Computed properties of Pb2Zn2SeSTe2 (P3m1)

Pb2Zn2SeSTe2 was built from HgZnSeTe (P3m1; itself made from ZnTe by substitution) by making a 1 + 1 superlattice of Se and S (0001) planes (on the ordered crystal's own axes), then replacing Hg by Pb.

How was it computed?
The geometry is from PBEsol (GPAW, 550 eV cutoff) under symmetry constraints. Single-point runs followed with the hybrid HSE06 (VASP). Values from optB88-vdW+U (VASP; U = 5 eV on Zn d) follow a separate relaxation.

Computing times, on virtual CPUs of a shared server
Method | k-points | One run
PBEsol (GPAW) | 7×7×2 | 4.1 min on 2 CPUs
optB88-vdW+U (VASP) | 7×7×2 | not given
rSCAN (VASP) | 7×7×2 | not given
HSE06 (VASP) | 4×4×1 | not given
One run is the wall time to compute the 8-atom cell from scratch, at fixed geometry with those k-points, plus any analysis of its bands, orbitals and charges, which differs between methods.

A machine-learned potential finds that this structure, once disturbed, distorts and gains at least 61 meV per atom. The HSE06 k-mesh misses a band edge, which was reached by a step of 0.26 eV along the PBEsol bands. Spin-orbit coupling is left out of the properties listed below, though the crystal holds Pb and Te. The formation energy's elemental references include the S8 molecule.

Where are the atoms?
The crystal is trigonal (P3m1). Its primitive cell in extended XYZ format, in Å:
8
Lattice="0 3.7356 2.1568 0 -3.7356 2.1568 15.845 0 0" pbc="T T T"
Zn 0.251 -1.245 2.157
Zn 7.986 -1.245 2.157
S 2.608 -1.245 2.157
Se 10.474 -1.245 2.157
Te 7.165 1.245 2.157
Te 15.258 1.245 2.157
Pb 3.8 1.245 2.157
Pb 11.877 1.245 2.157

What does the calculation predict?
Property | Method and value
Band gap (eV) | PBEsol gives 0.50, HSE06 gives 1.13, optB88-vdW+U gives 0.58
Formation energy (eV/atom) | PBEsol gives −0.338
Volume per atom (Å³) | PBEsol gives 31.92, optB88-vdW+U gives 33.17
Harmonic-mean electron mass (m_e) | PBEsol gives 0.311, optB88-vdW+U gives 0.322

In PBEsol the gap is indirect; the valence edge is mainly Te p and S p.

What is known of its stability?
At 0 K, local-orbital PBE in the program CP2K finds it unstable, with imaginary vibration at the zone centre (down to 50i cm⁻¹).